Relaxed structures: Cd5SeTe4

In Cd5SeTe4, one Te atom in 12 (site 3 of 4) was replaced by P, S or Sb. All runs used one cell of 30 atoms, in which the atoms and the lattice relaxed.

Cd5SeTe4 (Cm), relaxed in PBE (VASP):
{"group": "Cm", "cell": {"a": 15.319, "b": 4.626, "c": 11.315, "beta": 119.61}, "sites": [["Cd", "2a", 0.1024, 0.5, 0.4031], ["Cd", "2a", 0.208, 0, 0.8141], ["Cd", "2a", 0.297, 0.5, 0.1861], ["Cd", "2a", 0.403, 0, 0.5981], ["Cd", "2a", 0.4896, 0.5, 0.9984], ["Se", "2a", 0.2981, 0.5, 0.9482], ["Te", "2a", 0.0032, 0, 0.7543], ["Te", "2a", 0.097, 0.5, 0.1472], ["Te", "2a", 0.2038, 0, 0.5581], ["Te", "2a", 0.3979, 0, 0.3424]]}

P substituting for Te (site 3 of 4) in Cd5SeTe4 (Cm), 1 in 12, relaxed in PBE (VASP):
30
Lattice="7.6135 -6.8651 0.004 7.6135 6.8651 0.004 -5.532 0 9.7661" pbc="T T T"
Cd 7.776 -2.262 0.035
Cd 0.162 -0.026 0.031
Cd 7.719 2.288 0.015
Se 2.796 0.024 0.548
Se 10.379 2.288 0.494
Se 10.409 -2.313 0.552
Cd 3.41 -2.297 1.822
Cd 11.024 0.008 1.826
Cd 3.274 2.288 2.085
Te 6.217 -6.831 2.423
Te 6.217 -2.322 2.423
Te 6.155 2.288 2.407
Cd 6.88 0.002 3.94
Cd 6.88 4.574 3.94
Cd 7.181 -4.577 3.961
Te 2.078 -2.247 4.345
Te 9.692 -0.041 4.349
P 2.065 2.288 4.316
Cd 2.692 0.251 5.678
Cd 2.692 4.326 5.678
Cd 2.783 -4.577 5.826
Te 5.575 -4.577 6.371
Te 5.474 -0.011 6.419
Te 5.474 4.588 6.419
Cd 6.206 2.288 7.919
Cd 6.191 -2.306 7.973
Cd -1.423 0.018 7.969
Te 1.43 -4.577 8.329
Te 1.426 0 8.269
Te 1.426 4.577 8.269

S substituting for Te (site 3 of 4) in Cd5SeTe4 (Cm), 1 in 12, relaxed in PBE (VASP):
30
Lattice="7.6067 -6.8876 -0.0063 7.6067 6.8876 -0.0063 -5.5402 0 9.7684" pbc="T T T"
Cd 7.696 2.296 0.021
Se 10.363 2.296 0.493
Se 10.394 -2.311 0.561
Se 2.788 0.016 0.567
Cd 3.435 -2.323 1.828
Cd 11.042 0.027 1.822
Cd 3.314 2.296 1.998
Te 6.246 -6.865 2.4
Te 6.246 -2.319 2.4
Te 6.142 2.296 2.433
Cd 7.088 -4.592 3.919
Cd 6.86 -0.005 3.941
Cd 6.86 4.597 3.941
Te 2.07 -2.249 4.328
Te 9.677 -0.047 4.321
S 2.063 2.296 4.308
Cd 2.686 0.185 5.708
Cd 2.686 4.407 5.708
Cd 2.785 -4.592 5.803
Te 5.58 -4.592 6.364
Te 5.456 0.006 6.416
Te 5.456 4.586 6.416
Cd 6.195 2.296 7.932
Cd 6.146 -2.309 7.967
Cd -1.46 0.013 7.973
Te 1.429 -4.592 8.308
Te 1.391 0.02 8.262
Te 1.391 4.572 8.262
Cd 2.229 -2.265 9.748
Cd -5.378 -0.031 9.755

Sb substituting for Te (site 3 of 4) in Cd5SeTe4 (Cm), 1 in 12, relaxed in PBE (VASP):
30
Lattice="7.6657 -6.9051 0.0053 7.6657 6.9051 0.0053 -5.5682 0 9.8561" pbc="T T T"
Cd 0.148 0.002 0.046
Cd 7.817 2.302 0.017
Cd 7.814 -2.304 0.051
Se 10.47 -2.303 0.5
Se 2.805 0.001 0.495
Se 10.472 2.302 0.506
Cd 3.424 -2.293 1.825
Cd 11.09 -0.008 1.83
Cd 3.397 2.302 1.906
Te 6.224 -2.307 2.432
Te 13.889 0.006 2.437
Te 6.247 2.302 2.411
Cd 6.991 -4.603 3.987
Cd 6.924 0.004 3.956
Cd 6.924 4.599 3.956
Te 2.086 -2.293 4.364
Te 9.751 -0.009 4.369
Sb 2.072 2.302 4.353
Cd 2.761 -4.603 5.899
Cd 2.779 0.068 5.872
Cd 2.779 4.535 5.872
Te 5.552 -4.603 6.477
Te 5.58 -0.011 6.482
Te 5.58 4.614 6.482
Cd 6.259 -2.314 8.029
Cd -1.407 0.012 8.023
Cd 6.244 2.302 8.015
Te 1.425 -4.603 8.417
Te 1.44 -0.009 8.409
Te 1.44 4.613 8.409
